Ta3Nb3Pb2 (Pmm2)

The starting structure is that of Nb3Sn (Pm-3n), with Sn replaced by Pb and half of the Nb replaced by Ta in one ordered arrangement.

How was it computed?
The geometry is from PBEsol (VASP, 450 eV cutoff) under symmetry constraints. Values from the machine-learned potential MACE-MPA-0 follow a separate relaxation.

Computing times, on virtual CPUs of a shared server
Method | k-points | One run
PBEsol (VASP) | 7×7×7 | 2.8 min on 2 CPUs
TPSS (VASP) | 7×7×7 | 11 min on 6 CPUs
MACE-MPA-0 | n/a | under 1 s on 1 CPU
One run is the wall time to compute the 8-atom cell from scratch, at fixed geometry with those k-points, plus any analysis of its bands, orbitals and charges, which differs between methods.

A machine-learned potential finds that this structure, once disturbed, distorts and gains at least 6 meV per atom. The density of states is a broadened average over interpolated bands, and can be 20% or more from the value at the Fermi level itself.

Where are the atoms?
data_Ta3Nb3Pb2
_symmetry_space_group_name_H-M 'Pmm2'
_symmetry_Int_Tables_number 25
_cell_length_a 5.264
_cell_length_b 5.348
_cell_length_c 5.311
_cell_angle_alpha 90
_cell_angle_beta 90
_cell_angle_gamma 90
loop_
_atom_site_label
_atom_site_fract_x
_atom_site_fract_y
_atom_site_fract_z
Nb1 0.5 0 0.2542
Nb2 0.2473 0.5 0.9975
Ta1 0.5 0 0.7448
Ta2 0 0.2478 0.5029
Pb1 0 0 0.0036
Pb2 0.5 0.5 0.4966

What is known of its stability?
At 0 K, MACE-MPA-0 finds no imaginary vibration in a supercell of 64 atoms. In PBEsol it is unstable against its elements.

What does the calculation predict?
Method | Formation energy (eV/atom) | Volume per atom (Å³) | Bulk modulus (GPa) | Density of states at E_F (states/eV per atom)
PBEsol | 0.151 | 18.69 | n/a | 1.20
MACE-MPA-0 | 0.161 | 19.12 | 156 | n/a

It has no band gap in PBEsol, and the states at the Fermi level are mainly Nb d and Ta d.